Mg3Cd3S3Te2Se (P31m)

This crystal was built from MgCdSTe (P3m1; itself made from CdTe by substitution) by replacing 33.3% of the Te by Se in an ordered pattern.

PBE: plane-wave DFT (VASP), gave the structure
HSE06@PBE: hybrid DFT (GPAW), at the PBE geometry
PET-MAD-S 1.6: machine-learned potential, relaxed for itself

Computing times, on virtual CPUs of a shared server
Method | k-points | One run
PBE (VASP) | 4×4×4 | not given
GLLB-SC (GPAW) | 4×4×4 | 3.5 min on 2 CPUs
HSE06@PBE (GPAW) | 2×2×2 | 60 s on 4 CPUs
PET-MAD-S 1.6 | n/a | under 1 s on 1 CPU
One run is the wall time to compute the 12-atom cell from scratch, at fixed geometry with those k-points, plus any analysis of its bands, orbitals and charges, which differs between methods.

Spin-orbit coupling is left out of the properties listed below, though the crystal holds Te. The formation energy's elemental references include the S8 molecule.

Property | Method and value
Band gap (eV) | PBE gives 1.02, HSE06@PBE gives 1.79
Formation energy (eV/atom) | PBE gives −0.833, PET-MAD-S 1.6 gives −1.033
Volume per atom (Å³) | PBE gives 28.62, PET-MAD-S 1.6 gives 27.88
Bulk modulus (GPa) | PBE gives 44, PET-MAD-S 1.6 gives 48
Harmonic-mean electron mass (m_e) | PBE gives 0.153
Harmonic-mean hole mass (m_e) | PBE gives 0.46

In PBE the gap is direct in this ordered cell; the valence edge is mainly Te p and Se p; the conduction edge is mainly Cd s and S s.

At 0 K, PBE finds no imaginary vibration at the zone centre.

data_Mg3Cd3S3Te2Se
_symmetry_space_group_name_H-M 'P31m'
_symmetry_Int_Tables_number 157
_cell_length_a 7.514
_cell_length_b 7.514
_cell_length_c 7.024
_cell_angle_alpha 90
_cell_angle_beta 90
_cell_angle_gamma 120
loop_
_atom_site_label
_atom_site_fract_x
_atom_site_fract_y
_atom_site_fract_z
Mg1 0 0.6854 0.0207
S1 0 0.6721 0.3701
Cd1 0 0 0.4952
Cd2 0.3333 0.6667 0.4736
Se1 0 0 0.8799
Te1 0.3333 0.6667 0.8777

Mg has 1 S at 2.46, 1 Se at 2.56 and 2 Te at 2.77 Å.